Relaxed structures: CaLaCu4Ge4

In CaLaCu4Ge4, every Cu atom was replaced by Li or Ag. Each began in the structure of CaLaCu4Ge4, and the atoms and the lattice relaxed within its symmetry.

CaLaAg4Ge4 (C2/m), held on the lattice of CaLaCu4Ge4, relaxed in PBE:
{"group": "C2/m", "cell": {"a": 11.105, "b": 4.204, "c": 8.382, "beta": 112.03}, "sites": [["Ag", "4i", 0.2491, 0, 0.3773], ["Ag", "4i", 0.2496, 0, 0.8714], ["Ca", "2c", 0, 0, 0.5], ["Ge", "4i", 0.1099, 0.5, 0.3076], ["Ge", "4i", 0.1145, 0.5, 0.8061], ["La", "2a", 0, 0, 0]]}
